Cubic Cs2ScAgH6 from first principles

Cs2ScAgH6 was derived from Rb2ScAgF6 (R-3) by replacing Rb by Cs, then replacing F by H.

HSE06: hybrid DFT (VASP), gave the structure
r2SCAN: meta-GGA DFT (VASP), relaxed for itself
PET-MAD-S 1.6: machine-learned potential, relaxed for itself
r2SCAN+rVV10: meta-GGA DFT (VASP), at the HSE06 geometry

Computing times, on virtual CPUs of a shared Intel Xeon server
Method | k-points | One run
HSE06 (VASP) | 3×3×3 | 6 min on 2 CPUs
r2SCAN (VASP) | 5×5×5 | 3.3 min on 1 CPU
r2SCAN+rVV10 (VASP) | 5×5×5 | 7.7 min on 1 CPU
DD-r2SCANH (VASP) | 3×3×3 | 4.9 min on 2 CPUs
HSE06+BSE (VASP) | 5×5×5 | 12 min on 16 CPUs
PET-MAD-S 1.6 | n/a | under 1 s on 1 CPU
One run is the wall time to compute the 10-atom cell from scratch, at fixed geometry with those k-points, plus any analysis of its bands, orbitals and charges, which differs between methods. One run of DD-r2SCANH (VASP) leaves out the run for its permittivity. Semilocal runs correct the energies, forces and stresses of HSE06 (VASP) for a coarse k-mesh, and a single run's time leaves them out. The time of a method with +BSE in its name includes its semilocal bands and screening, but not the run whose gap it borrows.

A machine-learned potential finds that this structure, once disturbed, distorts and gains at least 44 meV per atom. The HSE06 k-mesh is coarse, which can put its gap about 0.05 eV off.

The crystal is cubic (Fm-3m). Its primitive cell in fractional coordinates:
a, b, c = 6.186, 6.186, 6.186 Å; α, β, γ = 60°, 60°, 60°
H 0.2648 0.7352 0.7352
H 0.7352 0.2648 0.2648
H 0.7352 0.2648 0.7352
H 0.2648 0.7352 0.2648
H 0.7352 0.7352 0.2648
H 0.2648 0.2648 0.7352
Sc 0.5 0.5 0.5
Cs 0.25 0.25 0.25
Cs 0.75 0.75 0.75
Ag 0 0 0

Sc has 6 H at 2.06 Å; Ag has 6 H at 2.32 Å.

Property | HSE06 | r2SCAN | PET-MAD-S 1.6 | r2SCAN+rVV10
Band gap (eV) | 3.41 | 2.33 | n/a | 2.40
Formation energy (eV/atom) | −0.157 | −0.181 | −0.179 | n/a
Volume per atom (Å³) | 16.74 | 16.48 | 16.39 | n/a
Harmonic-mean electron mass (m_e) | 0.875 | 1.313 | n/a | 1.279

In HSE06 the gap is indirect. PBEsol in the program GPAW disagrees on the band gap, giving 1.44 eV. Excitons were added by the Bethe-Salpeter equation (HSE06+BSE, in VASP), on r2SCAN bands moved rigidly to the gap of HSE06. In tests, such excitons' binding energies lay 10 to 90% above those of published calculations. The ions are held still. In a polar crystal their screening weakens the real binding, at times severalfold if it is well under 1 eV. The equation's k-mesh and limited bands can put its refractive index 5% off, or 10% near the absorption edge. HSE06's gap is often 1 to 3 eV too narrow in a wide-gap crystal, and about 1 eV in a thin film, which puts the excitons too low by as much, and an index up to 15% too high. In HSE06+BSE, the lowest direct exciton's binding energy is 0.73 eV, the lowest bright exciton's energy is 2.93 eV and the mean refractive index at 589 nm is 2.40. The binding energy counts from the smallest direct gap, and that exciton is dark or weak.

At 0 K, PET-MAD-S 1.6 finds it unstable against strain.